Relaxed structures: Sb4S4BrI3

In Sb4S4BrI3, one S atom in 8 (site 3 of 4) was replaced by Cl or As. All runs used one cell of 24 atoms, in which the atoms and the lattice relaxed.

Cl substituting for S (site 3 of 4) in Sb4S4BrI3 (Pm), 1 in 8, relaxed in PBE+D3(BJ) (VASP):
24
Lattice="0 -8.0899 0 8.3773 0 -0.0408 -0.0493 4.045 10.044" pbc="T T T"
S 7.062 -6.034 0.359
S 7.062 -2.055 0.359
Sb 1.054 -6.085 1.203
Sb 1.054 -2.005 1.203
I 4.165 0 1.701
I 4.16 -4.045 1.772
I 8.289 0 3.196
I 8.277 -4.045 3.279
Sb 5.23 -6.027 3.782
Sb 5.23 -2.063 3.782
S 2.831 -6.134 4.558
S 2.831 -1.956 4.558
S 5.47 -4.045 5.534
Cl 5.624 0 5.53
Sb 2.609 0 6.242
Sb 3.087 -4.045 6.364
Br 0.085 -2.078 6.832
Br 0.085 2.078 6.832
I 4.226 -2.016 8.303
I 4.226 2.016 8.303
Sb 7.299 -4.045 8.622
Sb 7.345 0 8.701
S 1.29 -4.045 9.515
S 1.344 0 9.506

As substituting for S (site 3 of 4) in Sb4S4BrI3 (Pm), 1 in 8, spin-polarized, relaxed in PBE+D3(BJ) (VASP):
24
Lattice="0 -8.0167 0 8.4315 0 0.0475 0.0566 4.0084 10.0871" pbc="T T T"
S 7.114 -5.999 0.482
S 7.114 -2.018 0.482
Sb 1.071 -6.005 1.255
Sb 1.071 -2.012 1.255
I 4.074 -4.008 1.644
I 4.127 0 1.728
I 8.314 -4.008 3.391
I 8.34 0 3.382
Sb 5.247 -6.009 3.862
Sb 5.247 -2.008 3.862
S 2.839 -5.993 4.558
S 2.839 -2.024 4.558
S 5.531 -4.008 5.564
As 5.731 0 5.703
Sb 3.12 -4.008 6.326
Sb 3.11 0 6.275
Br 0.147 -2.049 6.891
Br 0.147 2.049 6.891
I 4.391 -2.001 8.335
I 4.391 2.001 8.335
Sb 7.501 -4.008 8.806
Sb 7.507 0 8.841
S 1.435 -4.008 9.596
S 1.45 0 9.591
